Computed properties of V6Mo3MnCr2 (Cmmm)

This crystal was built from V2MoCr (P4/mmm) by replacing 33.3% of the Cr by Mn in an ordered pattern.

Structure relaxed by PBEsol in a DFT program. Relaxed separately: the hybrid HSE06 and the machine-learned potential SevenNet-0.

Computing times, on virtual CPUs of a shared AMD EPYC server
Method | k-points | One run
PBEsol | 8×5×8 | 59 s on 1 CPU
r2SCAN | 8×5×8 | 60 s on 1 CPU
HISS | 8×5×8 | 54 s on 12 CPUs
HSE06 | 8×5×8 | 46 s on 12 CPUs
SevenNet-0 | n/a | under 1 s on 1 CPU
One run is the wall time to compute the 12-atom cell from scratch, at fixed geometry with those k-points, plus any analysis of its bands, orbitals and charges, which differs between methods.

The properties listed below are for a state with no moment on Cr or Mn. The formation energy's elemental references include antiferromagnetic fcc Mn. HSE06 tends to make a metal's bands too wide and its moments too large, so a GGA is often nearer to measurement. The density of states is a broadened average over interpolated bands, and can be 20% or more from the value at the Fermi level itself.

The crystal is orthorhombic (Cmmm). Its primitive cell in fractional coordinates:
a, b, c = 4.177, 5.919, 6.606 Å; α, β, γ = 90°, 108.43°, 90°
V 0 0.7387 0
V 0.3339 0.739 0.6678
V 0.6661 0.739 0.3322
V 0 0.2613 0
V 0.3339 0.261 0.6678
V 0.6661 0.261 0.3322
Mn 0.5 0.5 0
Cr 0.8335 0.5 0.6671
Cr 0.1665 0.5 0.3329
Mo 0.5 0 0
Mo 0.8336 0 0.6672
Mo 0.1664 0 0.3328

At 0 K, PBEsol finds no imaginary vibration at the zone centre, though SevenNet-0 finds it unstable against strain. Its PBEsol energy of mixing from V2MoCr and V2MoMn in the P4/mmm structure is −6 meV/atom.

Property | PBEsol | HSE06 | SevenNet-0
Formation energy (eV/atom) | −0.118 | 0.177 | −0.163
Volume per atom (Å³) | 12.91 | 12.97 | 13.35
Bulk modulus (GPa) | 243 | n/a | n/a
Density of states within 0.4 eV of E_F (states/eV per atom) | 0.76 | 0.59 | n/a
Shear modulus (GPa) | 84 | n/a | n/a
Debye temperature from elasticity (K) | 460 | n/a | n/a

It has no band gap in PBEsol. It has none in HISS or HSE06 either.